Relaxed structures: MgLa2O4

In MgLa2O4, every La atom was replaced by Sc, Ga or Lu. Each began in the structure of MgLa2O4, and the atoms and the lattice relaxed within its symmetry.

MgLa2O4 (I4/mmm), unstable to distortion according to a learned potential, relaxed in r2SCAN+rVV10 (VASP):
{"group": "I4/mmm", "cell": {"a": 3.874, "c": 12.501}, "sites": [["La", "4e", 0, 0, 0.3631], ["Mg", "2a", 0, 0, 0], ["O", "4c", 0, 0.5, 0], ["O", "4e", 0, 0, 0.1768]]}

MgLa2O4 (I4/mmm), unstable to distortion according to a learned potential, relaxed in PBE (CP2K):
{"group": "I4/mmm", "cell": {"a": 3.94, "c": 12.635}, "sites": [["La", "4e", 0, 0, 0.3628], ["Mg", "2a", 0, 0, 0], ["O", "4c", 0, 0.5, 0], ["O", "4e", 0, 0, 0.1782]]}

MgSc2O4 (I4/mmm), unstable to distortion according to a learned potential, relaxed in r2SCAN+rVV10 (VASP):
{"group": "I4/mmm", "cell": {"a": 3.712, "c": 10.863}, "sites": [["Mg", "2a", 0, 0, 0], ["O", "4c", 0, 0.5, 0], ["O", "4e", 0, 0, 0.1885], ["Sc", "4e", 0, 0, 0.3646]]}

MgSc2O4 (I4/mmm), unstable to distortion according to a learned potential, relaxed in PBE (CP2K):
{"group": "I4/mmm", "cell": {"a": 3.797, "c": 10.901}, "sites": [["Mg", "2a", 0, 0, 0], ["O", "4c", 0, 0.5, 0], ["O", "4e", 0, 0, 0.1912], ["Sc", "4e", 0, 0, 0.3642]]}

MgGa2O4 (I4/mmm), unstable to distortion according to a learned potential, relaxed in PBEsol (VASP):
{"group": "I4/mmm", "cell": {"a": 3.817, "c": 10.153}, "sites": [["Ga", "4e", 0, 0, 0.3686], ["Mg", "2a", 0, 0, 0], ["O", "4c", 0, 0.5, 0], ["O", "4e", 0, 0, 0.1976]]}

MgGa2O4 (I4/mmm), unstable to distortion according to a learned potential, relaxed in r2SCAN+rVV10 (VASP):
{"group": "I4/mmm", "cell": {"a": 3.773, "c": 10.163}, "sites": [["Ga", "4e", 0, 0, 0.3673], ["Mg", "2a", 0, 0, 0], ["O", "4c", 0, 0.5, 0], ["O", "4e", 0, 0, 0.1962]]}

MgGa2O4 (I4/mmm), unstable to distortion according to a learned potential, relaxed in PBE (CP2K):
{"group": "I4/mmm", "cell": {"a": 3.902, "c": 10.324}, "sites": [["Ga", "4e", 0, 0, 0.3685], ["Mg", "2a", 0, 0, 0], ["O", "4c", 0, 0.5, 0], ["O", "4e", 0, 0, 0.1986]]}

MgLu2O4 (I4/mmm), unstable to distortion according to a learned potential, relaxed in r2SCAN+rVV10 (VASP):
{"group": "I4/mmm", "cell": {"a": 3.715, "c": 11.535}, "sites": [["Lu", "4e", 0, 0, 0.3648], ["Mg", "2a", 0, 0, 0], ["O", "4c", 0, 0.5, 0], ["O", "4e", 0, 0, 0.1815]]}

MgLu2O4 (I4/mmm), unstable to distortion according to a learned potential, relaxed in PBE (CP2K):
{"group": "I4/mmm", "cell": {"a": 3.79, "c": 11.602}, "sites": [["Lu", "4e", 0, 0, 0.3643], ["Mg", "2a", 0, 0, 0], ["O", "4c", 0, 0.5, 0], ["O", "4e", 0, 0, 0.1834]]}

MgLu2O4 (I4/mmm), held on the lattice of MgLa2O4, relaxed in r2SCAN (VASP):
{"group": "I4/mmm", "cell": {"a": 3.888, "c": 12.521}, "sites": [["Lu", "4e", 0, 0, 0.3628], ["Mg", "2a", 0, 0, 0], ["O", "4c", 0, 0.5, 0], ["O", "4e", 0, 0, 0.1864]]}

MgLu2O4 (I4/mmm), held on the lattice of MgLa2O4, relaxed in PBEsol (VASP):
{"group": "I4/mmm", "cell": {"a": 3.873, "c": 12.416}, "sites": [["Lu", "4e", 0, 0, 0.3628], ["Mg", "2a", 0, 0, 0], ["O", "4c", 0, 0.5, 0], ["O", "4e", 0, 0, 0.1866]]}

MgLu2O4 (I4/mmm), held on the lattice of MgLa2O4, relaxed in r2SCAN+rVV10 (VASP):
{"group": "I4/mmm", "cell": {"a": 3.875, "c": 12.502}, "sites": [["Lu", "4e", 0, 0, 0.3629], ["Mg", "2a", 0, 0, 0], ["O", "4c", 0, 0.5, 0], ["O", "4e", 0, 0, 0.1859]]}

MgLu2O4 (I4/mmm), held on the lattice of MgLa2O4, relaxed in PBE (CP2K):
{"group": "I4/mmm", "cell": {"a": 3.94, "c": 12.636}, "sites": [["Lu", "4e", 0, 0, 0.3618], ["Mg", "2a", 0, 0, 0], ["O", "4c", 0, 0.5, 0], ["O", "4e", 0, 0, 0.1888]]}
